Orthorhombic Mo3ReS8 from first principles

The starting structure is that of MoS2 (P6_3/mmc), with 1/4 of the Mo replaced by Re in one ordered arrangement.

How was it computed?
Structure relaxed by PBE+D3(BJ) in a DFT program. Relaxed separately: r2SCAN+D3(BJ).

Computing times, on virtual CPUs of a shared Intel Xeon (Granite Rapids) server
Method | k-points | One run
PBE+D3(BJ) | 9×3×5 | 84 s on 1 CPU
r2SCAN+D3(BJ) | 9×3×5 | 1.8 min on 1 CPU
One run is the wall time to compute the 12-atom cell from scratch, at fixed geometry with those k-points, plus any analysis of its bands, orbitals and charges, which differs between methods.

The density of states is a broadened average over interpolated bands, and can be 20% or more from the value at the Fermi level itself. The formation energy's elemental references include the S8 molecule.

Where are the atoms?
The crystal is orthorhombic (Pmm2). Its primitive cell in POSCAR format:
Mo3ReS8
1.0
3.1349 0 0
0 12.0601 0
0 0 5.4562
S Mo Re
8 3 1
Direct
0.5 0.3699 0.1667
0.5 0.1254 0.8338
0.5 0.6301 0.1667
0.5 0.8746 0.8338
0 0.3698 0.667
0 0.1349 0.3326
0 0.6302 0.667
0 0.8651 0.3326
0.5 0 0.1844
0.5 0.5 0.8336
0 0.5 0.3341
0 0 0.6477

What does the calculation predict?
Property | Method and value
Formation energy (eV/atom) | PBE+D3(BJ) gives −0.867
Volume per atom (Å³) | PBE+D3(BJ) gives 17.19, r2SCAN+D3(BJ) gives 17.83
Density of states within 0.4 eV of E_F (states/eV per atom) | PBE+D3(BJ) gives 0.24, r2SCAN+D3(BJ) gives 0.23

It has no band gap in PBE+D3(BJ), and the states at the Fermi level are mainly Re d, S p and Mo d.